Relaxed structures: ThPt2

Films of ThPt2 with (001) faces were cut to different thicknesses. Each has the bulk's composition, and bare surfaces. The in-plane lattice was held at the bulk's, and all atoms relaxed.

ThPt2 (I4/mmm), relaxed in SOGGA (VASP):
{"group": "I4/mmm", "cell": {"a": 4.122, "c": 14.289}, "sites": [["Pt", "4c", 0, 0.5, 0], ["Pt", "4e", 0, 0, 0.3648], ["Th", "4e", 0, 0, 0.1568]]}

The (001) surface of ThPt2 (I4/mmm), 7.2 Å film, relaxed in r2SCAN (VASP):
6
Lattice="4.1802 0 0 0 4.1802 0 0 0 17.4898" pbc="T T F"
Th 2.09 2.09 6.542
Pt 0 0 6.796
Pt 2.09 0 8.745
Pt 0 2.09 8.745
Pt 0 0 10.694
Th 2.09 2.09 10.947

The (001) surface of ThPt2 (I4/mmm), 7.2 Å film, relaxed in PBEsol (VASP):
6
Lattice="4.1407 0 0 0 4.1407 0 0 0 17.4898" pbc="T T F"
Th 2.07 2.07 6.557
Pt 0 0 6.815
Pt 2.07 0 8.745
Pt 0 2.07 8.745
Pt 0 0 10.675
Th 2.07 2.07 10.933

The (001) surface of ThPt2 (I4/mmm), 7.2 Å film, relaxed in SOGGA (VASP):
6
Lattice="4.122 0 0 0 4.122 0 0 0 17.4898" pbc="T T F"
Th 2.061 2.061 6.559
Pt 0 0 6.831
Pt 2.061 0 8.745
Pt 0 2.061 8.745
Pt 0 0 10.659
Th 2.061 2.061 10.931

The (001) surface of ThPt2 (I4/mmm), 14.3 Å film, relaxed in r2SCAN (VASP):
12
Lattice="4.1802 0 0 0 4.1802 0 0 0 24.6594" pbc="T T F"
Th 2.09 2.09 6.52
Pt 0 0 6.763
Pt 2.09 0 8.706
Pt 0 2.09 8.706
Pt 0 0 10.674
Th 2.09 2.09 10.982
Th 0 0 13.678
Pt 2.09 2.09 13.985
Pt 2.09 0 15.953
Pt 0 2.09 15.953
Pt 2.09 2.09 17.896
Th 0 0 18.139

The (001) surface of ThPt2 (I4/mmm), 14.3 Å film, relaxed in PBEsol (VASP):
12
Lattice="4.1407 0 0 0 4.1407 0 0 0 24.6594" pbc="T T F"
Th 2.07 2.07 6.571
Pt 0 0 6.818
Pt 2.07 0 8.744
Pt 0 2.07 8.744
Pt 0 0 10.688
Th 2.07 2.07 11.001
Th 0 0 13.659
Pt 2.07 2.07 13.972
Pt 2.07 0 15.916
Pt 0 2.07 15.916
Pt 2.07 2.07 17.842
Th 0 0 18.088

The (001) surface of ThPt2 (I4/mmm), 14.3 Å film, relaxed in SOGGA (VASP):
12
Lattice="4.122 0 0 0 4.122 0 0 0 24.6594" pbc="T T F"
Th 2.061 2.061 6.586
Pt 0 0 6.846
Pt 2.061 0 8.757
Pt 0 2.061 8.757
Pt 0 0 10.685
Th 2.061 2.061 11.009
Th 0 0 13.65
Pt 2.061 2.061 13.974
Pt 2.061 0 15.902
Pt 0 2.061 15.902
Pt 2.061 2.061 17.814
Th 0 0 18.073

The (001) surface of ThPt2 (I4/mmm), 21.5 Å film, relaxed in r2SCAN (VASP):
18
Lattice="4.1802 0 0 0 4.1802 0 0 0 31.8289" pbc="T T F"
Th 2.09 2.09 6.481
Pt 0 0 6.732
Pt 2.09 0 8.673
Pt 0 2.09 8.673
Pt 0 0 10.643
Th 2.09 2.09 10.949
Th 0 0 13.649
Pt 2.09 2.09 13.951
Pt 2.09 0 15.914
Pt 0 2.09 15.914
Pt 2.09 2.09 17.878
Th 0 0 18.18
Th 2.09 2.09 20.88
Pt 0 0 21.186
Pt 2.09 0 23.156
Pt 0 2.09 23.156
Pt 0 0 25.097
Th 2.09 2.09 25.348

The (001) surface of ThPt2 (I4/mmm), 21.5 Å film, relaxed in PBEsol (VASP):
18
Lattice="4.1407 0 0 0 4.1407 0 0 0 31.8289" pbc="T T F"
Th 2.07 2.07 6.571
Pt 0 0 6.823
Pt 2.07 0 8.747
Pt 0 2.07 8.747
Pt 0 0 10.693
Th 2.07 2.07 11.003
Th 0 0 13.667
Pt 2.07 2.07 13.974
Pt 2.07 0 15.914
Pt 0 2.07 15.914
Pt 2.07 2.07 17.855
Th 0 0 18.162
Th 2.07 2.07 20.826
Pt 0 0 21.136
Pt 2.07 0 23.082
Pt 0 2.07 23.082
Pt 0 0 25.006
Th 2.07 2.07 25.258

The (001) surface of ThPt2 (I4/mmm), 21.5 Å film, relaxed in SOGGA (VASP):
18
Lattice="4.122 0 0 0 4.122 0 0 0 31.8289" pbc="T T F"
Th 2.061 2.061 6.596
Pt 0 0 6.863
Pt 2.061 0 8.773
Pt 0 2.061 8.773
Pt 0 0 10.702
Th 2.061 2.061 11.023
Th 0 0 13.67
Pt 2.061 2.061 13.99
Pt 2.061 0 15.914
Pt 0 2.061 15.914
Pt 2.061 2.061 17.839
Th 0 0 18.159
Th 2.061 2.061 20.806
Pt 0 0 21.127
Pt 2.061 0 23.056
Pt 0 2.061 23.056
Pt 0 0 24.966
Th 2.061 2.061 25.233
